Relaxed structures: LaFeO3

In LaFeO3, every La atom was replaced by Ga, Y or In. Each began in the structure of LaFeO3, and the atoms and the lattice relaxed within its symmetry.

LaFeO3 (Pm-3m), spin-polarized, unstable to distortion according to a learned potential, relaxed in PBE+U (VASP) (doubtful):
{"group": "Pm-3m", "cell": {"a": 3.944}, "sites": [["Fe", "1a", 0, 0, 0], ["La", "1b", 0.5, 0.5, 0.5], ["O", "3d", 0, 0, 0.5]]}

GaFeO3 (Pm-3m), spin-polarized, unstable to distortion according to a learned potential, relaxed in PBEsol (Quantum ESPRESSO):
{"group": "Pm-3m", "cell": {"a": 3.676}, "sites": [["Fe", "1a", 0, 0, 0], ["Ga", "1b", 0.5, 0.5, 0.5], ["O", "3d", 0, 0, 0.5]]}

GaFeO3 (Pm-3m), spin-polarized, unstable to distortion according to a learned potential, relaxed in PBE+U (VASP) (doubtful):
{"group": "Pm-3m", "cell": {"a": 3.791}, "sites": [["Fe", "1a", 0, 0, 0], ["Ga", "1b", 0.5, 0.5, 0.5], ["O", "3d", 0, 0, 0.5]]}

YFeO3 (Pm-3m), spin-polarized, unstable to distortion according to a learned potential, relaxed in PBEsol (Quantum ESPRESSO):
{"group": "Pm-3m", "cell": {"a": 3.717}, "sites": [["Fe", "1a", 0, 0, 0], ["O", "3d", 0, 0, 0.5], ["Y", "1b", 0.5, 0.5, 0.5]]}

YFeO3 (Pm-3m), spin-polarized, unstable to distortion according to a learned potential, relaxed in PBE+U (VASP) (doubtful):
{"group": "Pm-3m", "cell": {"a": 3.87}, "sites": [["Fe", "1a", 0, 0, 0], ["O", "3d", 0, 0, 0.5], ["Y", "1b", 0.5, 0.5, 0.5]]}

InFeO3 (Pm-3m), spin-polarized, unstable to distortion according to a learned potential, relaxed in PBEsol (Quantum ESPRESSO):
{"group": "Pm-3m", "cell": {"a": 3.734}, "sites": [["Fe", "1a", 0, 0, 0], ["In", "1b", 0.5, 0.5, 0.5], ["O", "3d", 0, 0, 0.5]]}

InFeO3 (Pm-3m), spin-polarized, unstable to distortion according to a learned potential, relaxed in PBE+U (VASP) (doubtful):
{"group": "Pm-3m", "cell": {"a": 3.854}, "sites": [["Fe", "1a", 0, 0, 0], ["In", "1b", 0.5, 0.5, 0.5], ["O", "3d", 0, 0, 0.5]]}

InFeO3 (Pm-3m), held on the lattice of LaFeO3, spin-polarized, relaxed in PBEsol (Quantum ESPRESSO):
{"group": "Pm-3m", "cell": {"a": 3.807}, "sites": [["Fe", "1a", 0, 0, 0], ["In", "1b", 0.5, 0.5, 0.5], ["O", "3d", 0, 0, 0.5]]}

InFeO3 (Pm-3m), held on the lattice of LaFeO3, spin-polarized, relaxed in PBE+U (VASP) (doubtful):
{"group": "Pm-3m", "cell": {"a": 3.944}, "sites": [["Fe", "1a", 0, 0, 0], ["In", "1b", 0.5, 0.5, 0.5], ["O", "3d", 0, 0, 0.5]]}
